Relaxed structures: CaPbS2

Films of CaPbS2 with (11-20) faces were cut to different thicknesses. Each has the bulk's composition, and bare surfaces. Indices refer to the conventional cell of the ordered crystal (R-3m). On the cubic axes of the simpler crystal in which Ca and Pb aren't told apart, (11-20) is of the type {110}. The in-plane lattice was held at the bulk's, and all atoms relaxed.

The (11-20) surface of CaPbS2 (R-3m), 4.1 Å film, relaxed in PBEsol (Quantum ESPRESSO):
8
Lattice="7.1387 0.0002 0 -2.3198 6.6555 0 0 0 15.0369" pbc="T T F"
S 1.245 1.469 6.635
Pb -1.16 3.328 6.582
S 3.574 5.186 6.635
Ca 3.569 0 6.875
Ca 2.409 3.328 8.162
S 4.734 1.858 8.402
S 0.085 4.797 8.402
Pb 0 0 8.455

The (11-20) surface of CaPbS2 (R-3m), 6.1 Å film, relaxed in PBEsol (Quantum ESPRESSO):
12
Lattice="7.1387 0.0002 0 -2.3198 6.6555 0 0 0 17.0737" pbc="T T F"
S 1.355 1.639 6.558
Pb -1.16 3.328 6.561
S 3.464 5.016 6.558
Ca 3.569 0 6.679
Pb 0 0 8.537
S 4.774 1.754 8.537
Ca 2.409 3.328 8.537
S 0.045 4.902 8.537
Ca 3.569 0 10.395
S 1.355 1.639 10.515
Pb -1.16 3.328 10.513
S 3.464 5.016 10.515

The (11-20) surface of CaPbS2 (R-3m), 8.1 Å film, relaxed in PBEsol (Quantum ESPRESSO):
16
Lattice="7.1387 0.0002 0 -2.3198 6.6555 0 0 0 19.1106" pbc="T T F"
S 1.318 1.624 6.541
S 3.501 5.032 6.541
Pb -1.16 3.328 6.642
Ca 3.569 0 6.659
Pb 0 0 8.299
S 4.692 1.697 8.416
Ca 2.409 3.328 8.386
S 0.126 4.959 8.416
Ca 3.569 0 10.725
S 1.286 1.631 10.695
S 3.532 5.025 10.695
Pb -1.16 3.328 10.812
Pb 0 0 12.468
Ca 2.409 3.328 12.451
S 4.661 1.704 12.57
S 0.158 4.952 12.57
